Relaxed structures: InGeS3

In InGeS3, every Ge atom was replaced by Sn or Pb. Each began in the structure of InGeS3, and the atoms and the lattice relaxed within its symmetry.

InGeS3 (P-31m), relaxed in BEEF-vdW (VASP):
{"group": "P-31m", "cell": {"a": 6.407, "c": 6.982}, "sites": [["Ge", "2e", 0, 0, 0.1699], ["In", "2c", "1/3", "2/3", 0], ["S", "6k", 0, 0.3418, 0.2458]]}

InGeS3 (P-31m), relaxed in LDA (SIESTA):
{"group": "P-31m", "cell": {"a": 6.257, "c": 6.268}, "sites": [["Ge", "2e", 0, 0, 0.1862], ["In", "2c", "1/3", "2/3", 0], ["S", "6k", 0, 0.3477, 0.272]]}

InSnS3 (P-31m), relaxed in rVV10 (our DFT code):
{"group": "P-31m", "cell": {"a": 6.617, "c": 6.693}, "sites": [["In", "2c", "1/3", "2/3", 0], ["S", "6k", 0, 0.3686, 0.261], ["Sn", "2e", 0, 0, 0.2031]]}

InSnS3 (P-31m), relaxed in BEEF-vdW (VASP):
{"group": "P-31m", "cell": {"a": 6.616, "c": 7.172}, "sites": [["In", "2c", "1/3", "2/3", 0], ["S", "6k", 0, 0.3669, 0.2425], ["Sn", "2e", 0, 0, 0.1883]]}

InSnS3 (P-31m), relaxed in r2SCAN+rVV10 (our DFT code):
{"group": "P-31m", "cell": {"a": 6.499, "c": 6.714}, "sites": [["In", "2c", "1/3", "2/3", 0], ["S", "6k", 0, 0.3683, 0.2547], ["Sn", "2e", 0, 0, 0.1982]]}

InSnS3 (P-31m), relaxed in HSE06+D3(BJ) (our DFT code):
{"group": "P-31m", "cell": {"a": 6.428, "c": 6.521}, "sites": [["In", "2c", "1/3", "2/3", 0], ["S", "6k", 0, 0.3689, 0.2606], ["Sn", "2e", 0, 0, 0.2025]]}

InPbS3 (P-31m), relaxed in rVV10 (our DFT code):
{"group": "P-31m", "cell": {"a": 6.74, "c": 7.406}, "sites": [["In", "2c", "1/3", "2/3", 0], ["Pb", "2e", 0, 0, 0.2934], ["S", "6k", 0, 0.3754, 0.2166]]}

InPbS3 (P-31m), relaxed in BEEF-vdW (VASP):
{"group": "P-31m", "cell": {"a": 6.758, "c": 7.538}, "sites": [["In", "2c", "1/3", "2/3", 0], ["Pb", "2e", 0, 0, 0.2923], ["S", "6k", 0, 0.3725, 0.21]]}

InPbS3 (P-31m), relaxed in r2SCAN+rVV10 (our DFT code):
{"group": "P-31m", "cell": {"a": 6.626, "c": 7.285}, "sites": [["In", "2c", "1/3", "2/3", 0], ["Pb", "2e", 0, 0, 0.2954], ["S", "6k", 0, 0.3724, 0.215]]}

InPbS3 (P-31m), relaxed in HSE06+D3(BJ) (our DFT code):
{"group": "P-31m", "cell": {"a": 6.552, "c": 7.134}, "sites": [["In", "2c", "1/3", "2/3", 0], ["Pb", "2e", 0, 0, 0.2963], ["S", "6k", 0, 0.3721, 0.2191]]}

InPbS3 (P-31m), relaxed in LDA (SIESTA):
{"group": "P-31m", "cell": {"a": 6.561, "c": 7.167}, "sites": [["In", "2c", "1/3", "2/3", 0], ["Pb", "2e", 0, 0, 0.2937], ["S", "6k", 0, 0.3812, 0.2231]]}

InSnS3 (P-31m), held on the lattice of InGeS3, relaxed in r2SCAN+D3(BJ) (our DFT code):
{"group": "P-31m", "cell": {"a": 6.294, "c": 6.548}, "sites": [["In", "2c", "1/3", "2/3", 0], ["S", "6k", 0, 0.3737, 0.2659], ["Sn", "2e", 0, 0, 0.2028]]}

InSnS3 (P-31m), held on the lattice of InGeS3, relaxed in rVV10 (our DFT code):
{"group": "P-31m", "cell": {"a": 6.412, "c": 6.532}, "sites": [["In", "2c", "1/3", "2/3", 0], ["S", "6k", 0, 0.3739, 0.2714], ["Sn", "2e", 0, 0, 0.2072]]}

InSnS3 (P-31m), held on the lattice of InGeS3, relaxed in BEEF-vdW (VASP):
{"group": "P-31m", "cell": {"a": 6.407, "c": 6.985}, "sites": [["In", "2c", "1/3", "2/3", 0], ["S", "6k", 0, 0.3728, 0.254], ["Sn", "2e", 0, 0, 0.1935]]}

InSnS3 (P-31m), held on the lattice of InGeS3, relaxed in r2SCAN+rVV10 (our DFT code):
{"group": "P-31m", "cell": {"a": 6.297, "c": 6.549}, "sites": [["In", "2c", "1/3", "2/3", 0], ["S", "6k", 0, 0.3739, 0.2662], ["Sn", "2e", 0, 0, 0.2029]]}

InSnS3 (P-31m), held on the lattice of InGeS3, relaxed in HSE06+D3(BJ) (our DFT code):
{"group": "P-31m", "cell": {"a": 6.238, "c": 6.369}, "sites": [["In", "2c", "1/3", "2/3", 0], ["S", "6k", 0, 0.3743, 0.2712], ["Sn", "2e", 0, 0, 0.2069]]}
